Relaxed structures: BaMn2Sb2

The amount of Mo in BaMn2Sb2 was varied, by putting it in place of one Mn atom in cells of 25 and 10 atoms. In each cell the atoms and the lattice relaxed.

Mo substituting for Mn in BaMn2Sb2 (I4/mmm), 10% Mo, spin-polarized, not the ground state, relaxed in PBEsol (VASP) (doubtful):
{"group": "I-4", "cell": {"a": 9.765, "c": 12.992}, "sites": [["Ba", "2b", 0, 0, 0.5], ["Ba", "8g", 0.0972, 0.2966, 0.9879], ["Mn", "2d", 0, 0.5, 0.75], ["Mn", "8g", 0.0851, 0.7718, 0.2478], ["Mn", "8g", 0.1423, 0.811, 0.7565], ["Mo", "2c", 0, 0.5, 0.25], ["Sb", "4e", 0, 0, 0.1491], ["Sb", "8g", 0.0836, 0.2789, 0.658], ["Sb", "8g", 0.0954, 0.3096, 0.3852]]}

Mo substituting for Mn in BaMn2Sb2 (I4/mmm), 25% Mo, spin-polarized, not the ground state, relaxed in PBEsol (VASP):
10
Lattice="0 0 -6.0388 -6.0396 0 0 3.0198 6.8621 0" pbc="T T T"
Sb -3.021 1.851 -6.03
Sb 0.001 5.011 -6.03
Mo -1.51 3.431 -4.529
Mn 1.51 3.431 -4.529
Ba -3.02 0 -3.014
Sb 0.001 1.851 -3.028
Sb -3.021 5.011 -3.028
Mn -1.51 3.431 -1.51
Mn 1.51 3.431 -1.51
Ba 0 0 -0.005
